Crystal record: BaCaMo2O8 (I-4)

BaCaMo2O8 was derived from BaCaW2O8 (I-4; itself made from CaWO4 by substitution) by replacing W by Mo.

We optimised the atoms and lattice with plane-wave PBEsol in ABINIT, keeping the symmetry. We then ran r2SCAN (VASP) and LDA (GPAW) on the result. For comparison we relaxed it with the machine-learned potential PET-OMat-S.

Computing times, on virtual CPUs of a shared server
Method | k-points | One run
PBEsol (ABINIT) | 5×5×5 | 5.4 min on 16 CPUs
LDA (GPAW) | 5×5×5 | not given
r2SCAN (VASP) | 5×5×5 | not given
PBEsol0 (VASP) | 3×3×3 | not given
PET-OMat-S | n/a | under 1 s on 1 CPU
One run is the wall time to compute the 12-atom cell from scratch, at fixed geometry with those k-points, plus any analysis of its bands, orbitals and charges, which differs between methods.

Band gap (eV): r2SCAN gives 4.04, LDA gives 3.54
Formation energy (eV/atom): PBEsol gives −2.560
Volume per atom (Å³): PBEsol gives 14.62, PET-OMat-S gives 15.47
Bulk modulus (GPa): PET-OMat-S gives 61

At 0 K, PET-OMat-S finds no imaginary vibration in a supercell of 48 atoms.

data_BaCaMo2O8
_symmetry_space_group_name_H-M 'I-4'
_symmetry_Int_Tables_number 82
_cell_length_a 5.415
_cell_length_b 5.415
_cell_length_c 11.967
_cell_angle_alpha 90
_cell_angle_beta 90
_cell_angle_gamma 90
loop_
_atom_site_label
_atom_site_fract_x
_atom_site_fract_y
_atom_site_fract_z
O1 0.1206 0.7589 0.0848
O2 0.3464 0.2317 0.1717
Ca1 0 0.5 0.25
Ba1 0 0 0.5
Mo1 0.5 0 0.25
Mo2 0 0 0

Ba has 8 O at 2.65 to 2.69 Å; Ca has 8 O at 2.51 to 2.55 Å; Mo has 4 O at 1.77 to 1.78 Å.